Relaxed structures: TaTiC2

A uniaxial stress strained TaTiC2 along [1-100]. Positive strain is tensile. Indices refer to the conventional cell of the ordered crystal (R-3m). On the cubic axes of the simpler crystal in which Ti and Ta aren't told apart, [1-100] is of the type <211>. The atoms and the rest of the lattice relaxed, so that the only stress is the imposed one.

TaTiC2 (R-3m), -2.4% uniaxial strain along [1-100], relaxed in PBE (VASP):
{"group": "C2/m", "cell": {"a": 5.28, "b": 3.138, "c": 5.414, "beta": 109.2}, "sites": [["C", "4i", 0.2491, 0.5, 0.2456], ["Ta", "2d", 0, 0.5, 0.5], ["Ti", "2a", 0, 0, 0]]}

TaTiC2 (R-3m), -1.2% uniaxial strain along [1-100], relaxed in PBE (VASP):
{"group": "C2/m", "cell": {"a": 5.345, "b": 3.13, "c": 5.402, "beta": 109.35}, "sites": [["C", "4i", 0.2489, 0.5, 0.2459], ["Ta", "2d", 0, 0.5, 0.5], ["Ti", "2a", 0, 0, 0]]}

TaTiC2 (R-3m), +1.2% uniaxial strain along [1-100], relaxed in PBE (VASP):
{"group": "C2/m", "cell": {"a": 5.475, "b": 3.116, "c": 5.384, "beta": 109.75}, "sites": [["C", "4i", 0.2485, 0.5, 0.2464], ["Ta", "2d", 0, 0.5, 0.5], ["Ti", "2a", 0, 0, 0]]}

TaTiC2 (R-3m), +2.4% uniaxial strain along [1-100], relaxed in PBE (VASP):
{"group": "C2/m", "cell": {"a": 5.54, "b": 3.11, "c": 5.378, "beta": 110.0}, "sites": [["C", "4i", 0.2482, 0.5, 0.2467], ["Ta", "2d", 0, 0.5, 0.5], ["Ti", "2a", 0, 0, 0]]}

TaTiC2 (R-3m), +2.4% uniaxial strain along [1-100], other dimensions held, relaxed in PBE (VASP):
{"group": "C2/m", "cell": {"a": 5.54, "b": 3.123, "c": 5.407, "beta": 109.97}, "sites": [["C", "4i", 0.2484, 0.5, 0.2471], ["Ta", "2d", 0, 0.5, 0.5], ["Ti", "2a", 0, 0, 0]]}
